Relaxed structures: V2Pt3Zn

Films of V2Pt3Zn with (110) faces were cut to different thicknesses. Each has the bulk's composition, and bare surfaces. The in-plane lattice was held at the bulk's, and all atoms relaxed.

The (110) surface of V2Pt3Zn (P4/mmm), 3.8 Å film, relaxed in r2SCAN (VASP):
12
Lattice="11.3599 0 0 0 3.8603 0 0 0 14.918" pbc="T T F"
Zn 5.68 1.93 6.391
Pt 3.8 0 6.488
Pt 7.56 0 6.488
Pt 0 0 6.557
V 1.966 1.93 6.674
V 9.394 1.93 6.674
V 1.966 0 8.244
V 9.394 0 8.244
Pt 0 1.93 8.361
Pt 3.8 1.93 8.43
Pt 7.56 1.93 8.43
Zn 5.68 0 8.527

The (110) surface of V2Pt3Zn (P4/mmm), 3.8 Å film, relaxed in PBEsol (VASP):
12
Lattice="11.301 0 0 0 3.836 0 0 0 14.918" pbc="T T F"
Zn 5.65 1.918 6.384
Pt 3.785 0 6.502
Pt 7.516 0 6.502
Pt 0 0 6.569
V 1.953 1.918 6.679
V 9.348 1.918 6.679
V 1.953 0 8.239
V 9.348 0 8.239
Pt 0 1.918 8.349
Pt 3.785 1.918 8.416
Pt 7.516 1.918 8.416
Zn 5.65 0 8.534

The (110) surface of V2Pt3Zn (P4/mmm), 5.8 Å film, relaxed in r2SCAN (VASP):
18
Lattice="11.3599 0 0 0 3.8603 0 0 0 16.836" pbc="T T F"
Zn 5.68 1.93 6.291
Pt 3.731 0 6.487
Pt 7.629 0 6.487
Pt 0 0 6.585
V 1.938 1.93 6.622
V 9.422 1.93 6.622
V 1.932 0 8.418
Zn 5.68 0 8.418
V 9.428 0 8.418
Pt 0 1.93 8.418
Pt 3.818 1.93 8.418
Pt 7.542 1.93 8.418
V 1.938 1.93 10.214
V 9.422 1.93 10.214
Pt 0 0 10.251
Pt 3.731 0 10.349
Pt 7.629 0 10.349
Zn 5.68 1.93 10.545

The (110) surface of V2Pt3Zn (P4/mmm), 5.8 Å film, relaxed in PBEsol (VASP):
18
Lattice="11.301 0 0 0 3.836 0 0 0 16.836" pbc="T T F"
Zn 5.65 1.918 6.3
Pt 3.72 0 6.505
Pt 7.581 0 6.505
Pt 0 0 6.599
V 1.919 1.918 6.628
V 9.382 1.918 6.628
V 1.925 0 8.418
Zn 5.65 0 8.418
V 9.376 0 8.418
Pt 0 1.918 8.418
Pt 3.775 1.918 8.418
Pt 7.526 1.918 8.418
Pt 0 0 10.237
V 1.919 1.918 10.208
V 9.382 1.918 10.208
Pt 3.72 0 10.331
Pt 7.581 0 10.331
Zn 5.65 1.918 10.536

The (110) surface of V2Pt3Zn (P4/mmm), 7.7 Å film, relaxed in r2SCAN (VASP):
24
Lattice="11.3599 0 0 0 3.8603 0 0 0 18.754" pbc="T T F"
Zn 5.68 1.93 6.218
Pt 3.785 0 6.474
Pt 7.575 0 6.474
Pt 0 0 6.597
V 1.926 1.93 6.638
V 9.434 1.93 6.638
Zn 5.68 0 8.326
V 1.926 0 8.362
V 9.434 0 8.362
Pt 0 1.93 8.443
Pt 3.791 1.93 8.408
Pt 7.569 1.93 8.408
Pt 0 0 10.311
Pt 3.791 0 10.346
Pt 7.569 0 10.346
V 1.926 1.93 10.392
Zn 5.68 1.93 10.428
V 9.434 1.93 10.392
V 1.926 0 12.116
V 9.434 0 12.116
Pt 0 1.93 12.157
Pt 3.785 1.93 12.279
Pt 7.575 1.93 12.279
Zn 5.68 0 12.536
